Relaxed structures: Ti4Co7Ge6

In Ti4Co7Ge6, every Co atom was replaced by Ni, Pd or Ir. Each began in the structure of Ti4Co7Ge6, and the atoms and the lattice relaxed within its symmetry.

Ti4Ir7Ge6 (Im-3m), held on the lattice of Ti4Co7Ge6, relaxed in PBEsol (Quantum ESPRESSO):
{"group": "Im-3m", "cell": {"a": 7.553}, "sites": [["Ge", "12e", 0, 0, 0.305], ["Ir", "2a", 0, 0, 0], ["Ir", "12d", 0, 0.25, 0.5], ["Ti", "8c", 0.25, 0.25, 0.25]]}
